Relaxed structures: RhCo2Ni

Films of RhCo2Ni with (100) faces were cut to different thicknesses. Each has the bulk's composition, and bare surfaces. Indices refer to the conventional cell of the ordered crystal (I4/mmm). On the tetragonal axes of the simpler crystal in which Ni and Rh aren't told apart, (100) is of the type {110}. The in-plane lattice was held at the bulk's, and all atoms relaxed.

RhCo2Ni (I4/mmm), spin-polarized, relaxed in PBEsol (Quantum ESPRESSO):
{"group": "I4/mmm", "cell": {"a": 3.574, "c": 7.133}, "sites": [["Co", "4d", 0, 0.5, 0.25], ["Ni", "2a", 0, 0, 0], ["Rh", "2b", 0, 0, 0.5]]}

The (100) surface of RhCo2Ni (I4/mmm), 3.6 Å film, spin-polarized, relaxed in r2SCAN (VASP):
8
Lattice="7.165 0 0 0 3.6237 0 0 0 14.7835" pbc="T T F"
Rh 0 1.812 6.416
Co 1.867 0 6.582
Co 5.298 0 6.582
Ni 3.583 1.812 6.638
Ni 0 0 8.145
Co 1.716 1.812 8.201
Co 5.449 1.812 8.201
Rh 3.583 0 8.367

The (100) surface of RhCo2Ni (I4/mmm), 3.6 Å film, spin-polarized, relaxed in PBEsol (Quantum ESPRESSO):
8
Lattice="7.1327 0 0 0 3.5738 0 0 0 14.7835" pbc="T T F"
Rh 0 1.787 6.391
Co 1.861 0 6.648
Co 5.271 0 6.648
Ni 3.566 1.787 6.68
Ni 0 0 8.104
Co 1.705 1.787 8.135
Co 5.428 1.787 8.135
Rh 3.566 0 8.393

The (100) surface of RhCo2Ni (I4/mmm), 5.4 Å film, spin-polarized, relaxed in r2SCAN (VASP):
12
Lattice="7.165 0 0 0 3.6237 0 0 0 16.5669" pbc="T T F"
Co 1.803 0 6.537
Co 5.362 0 6.537
Rh 0 1.812 6.46
Ni 3.583 1.812 6.53
Ni 0 0 8.283
Rh 3.583 0 8.283
Co 1.753 1.812 8.283
Co 5.412 1.812 8.283
Co 1.803 0 10.03
Co 5.362 0 10.03
Ni 3.583 1.812 10.037
Rh 0 1.812 10.107

The (100) surface of RhCo2Ni (I4/mmm), 5.4 Å film, spin-polarized, relaxed in PBEsol (Quantum ESPRESSO):
12
Lattice="7.1327 0 0 0 3.5738 0 0 0 16.5669" pbc="T T F"
Rh 0 1.787 6.459
Co 1.789 0 6.573
Co 5.344 0 6.573
Ni 3.566 1.787 6.561
Ni 0 0 8.283
Rh 3.566 0 8.283
Co 1.734 1.787 8.283
Co 5.399 1.787 8.283
Co 1.789 0 9.994
Co 5.344 0 9.994
Ni 3.566 1.787 10.006
Rh 0 1.787 10.108

The (100) surface of RhCo2Ni (I4/mmm), 7.1 Å film, spin-polarized, relaxed in r2SCAN (VASP):
16
Lattice="7.165 0 0 0 3.6237 0 0 0 18.3504" pbc="T T F"
Rh 0 1.812 6.447
Co 1.812 0 6.524
Co 5.353 0 6.524
Ni 3.583 1.812 6.543
Ni 0 0 8.227
Co 1.767 1.812 8.239
Co 5.398 1.812 8.239
Rh 3.583 0 8.272
Co 1.815 0 10.111
Co 5.35 0 10.111
Rh 0 1.812 10.079
Ni 3.583 1.812 10.123
Ni 0 0 11.808
Co 1.771 1.812 11.826
Co 5.394 1.812 11.826
Rh 3.583 0 11.903

The (100) surface of RhCo2Ni (I4/mmm), 7.1 Å film, spin-polarized, relaxed in PBEsol (Quantum ESPRESSO):
16
Lattice="7.1327 0 0 0 3.5738 0 0 0 18.3504" pbc="T T F"
Rh 0 1.787 6.457
Co 1.797 0 6.596
Co 5.336 0 6.596
Ni 3.566 1.787 6.573
Ni 0 0 8.246
Co 1.762 1.787 8.213
Co 5.371 1.787 8.213
Rh 3.566 0 8.297
Co 1.805 0 10.137
Co 5.328 0 10.137
Rh 0 1.787 10.053
Ni 3.566 1.787 10.104
Ni 0 0 11.777
Co 1.77 1.787 11.754
Co 5.363 1.787 11.754
Rh 3.566 0 11.893
